Crystal record: Rb2FCl (P4/mmm)

Rb2FCl was modelled from Na2FCl (P4/mmm; itself made from NaF by substitution) by replacing Na by Ag, then replacing Ag by Rb.

We optimised the atoms and lattice with plane-wave PBEsol in Quantum ESPRESSO, keeping the symmetry. We then ran the hybrid HSE06 (VASP) and MS2 (GPAW) on the result. For comparison we relaxed it with the machine-learned potential PET-MAD-S 1.6.

Computing times, on virtual CPUs of a shared server
Method | k-points | One run
PBEsol (Quantum ESPRESSO) | 7×7×5 | 71 s on 1 CPU
MS2 (GPAW) | 7×7×5 | not given
HSE06 (VASP) | 4×4×3 | not given
PET-MAD-S 1.6 | n/a | under 1 s on 1 CPU
One run is the wall time to compute the 4-atom cell from scratch, at fixed geometry with those k-points, plus any analysis of its bands, orbitals and charges, which differs between methods.

A machine-learned potential finds that this structure, once disturbed, distorts and gains at least 19 meV per atom.

The crystal is tetragonal (P4/mmm). Its primitive cell in JSON:
{"lattice_angstrom": [[4.3832, 0.0, 0.0], [0.0, 4.3832, 0.0], [0.0, 0.0, 6.2015]], "species": ["F", "Rb", "Rb", "Cl"], "fractional": [[0.5, 0.5, 0.0], [0.0, 0.0, 0.0], [0.5, 0.5, 0.5], [0.0, 0.0, 0.5]]}

At 0 K, PBEsol in the program VASP finds it unstable, with imaginary vibration at the zone centre (down to 62i cm⁻¹).

Property | Method and value
Band gap (eV) | PBEsol gives 4.78, HSE06 gives 6.67, MS2 gives 5.35
Formation energy (eV/atom) | PBEsol gives −2.238, PET-MAD-S 1.6 gives −2.466
Volume per atom (Å³) | PBEsol gives 29.79, PET-MAD-S 1.6 gives 30.47
Bulk modulus (GPa) | PET-MAD-S 1.6 gives 20
Harmonic-mean electron mass (m_e) | PBEsol gives 0.461, MS2 gives 0.485
Highest TO phonon at Γ (cm⁻¹) | PET-MAD-S 1.6 gives 183

In PBEsol the gap is direct; the valence edge is mainly F p; the conduction edge is mainly Rb s. LDA in the program GPAW disagrees on the volume per atom, giving 27.60 Å³.